Crystal record: CsBiIn2Br6 (R3)

CsBiIn2Br6 was derived from CsLaIn2I6 (R3) by replacing I by Br, then replacing La by Bi.

The geometry is from HSE06 (our DFT code, 420 eV cutoff) under symmetry constraints. Single-point runs followed with G0W0@r2SCAN (VASP). Values from r2SCAN (our DFT code) follow a separate relaxation.

Computing times, on virtual CPUs of a shared AMD EPYC server
Method | k-points | One run
HSE06 (our DFT code) | 4×4×4 | 74 s on 4 CPUs
r2SCAN (our DFT code) | 4×4×4 | 63 s on 1 CPU
TASK (GPAW) | 4×4×4 | not given
r2SCAN+SOC (our DFT code) | 4×4×4 | 70 s on 2 CPUs
HISS (our DFT code) | 2×2×2 | 61 s on 1 CPU
G0W0@r2SCAN (VASP) | 2×2×2 | not given
evGW0@r2SCAN (VASP) | 2×2×2 | not given
One run is the wall time to compute the 10-atom cell from scratch, at fixed geometry with those k-points, plus any analysis of its bands, orbitals and charges, which differs between methods. Semilocal runs correct the energies, forces and stresses of HISS (our DFT code) for a coarse k-mesh, and a single run's time leaves them out.

The G0W0@r2SCAN k-mesh misses a band edge, which was reached by a step of 0.12 eV along the r2SCAN bands. Spin-orbit coupling is left out of the properties listed below, though the crystal holds Bi. The formation energy's elemental references include the Br2 molecule.

data_CsBiIn2Br6
_symmetry_space_group_name_H-M 'R3'
_symmetry_Int_Tables_number 146
_cell_length_a 8.303
_cell_length_b 8.303
_cell_length_c 21.869
_cell_angle_alpha 90
_cell_angle_beta 90
_cell_angle_gamma 120
loop_
_atom_site_label
_atom_site_fract_x
_atom_site_fract_y
_atom_site_fract_z
In1 0 0 0.2885
In2 0 0 0.8
Br1 0.039 0.3835 0.2204
Br2 0.0477 0.6325 0.0648
Cs1 0 0 0.9984
Bi1 0 0 0.4836

Method | Band gap (eV) | Formation energy (eV/atom) | Volume per atom (Å³) | Harmonic-mean electron mass (m_e)
HSE06 | 3.06 | −1.048 | 43.52 | n/a
G0W0@r2SCAN | 4.09 | n/a | n/a | n/a
r2SCAN | 2.24 | −1.142 | 42.04 | 1.022

In HSE06 the gap is indirect. The self-consistent evGW0@r2SCAN in the program VASP gives a band gap of 4.20 eV. r2SCAN+SOC in our DFT code disagrees on the harmonic-mean electron mass, giving 1.571 m_e.

At 0 K, HSE06 finds no imaginary vibration at the zone centre, though PBEsol in our DFT code finds almost no stiffness against one strain.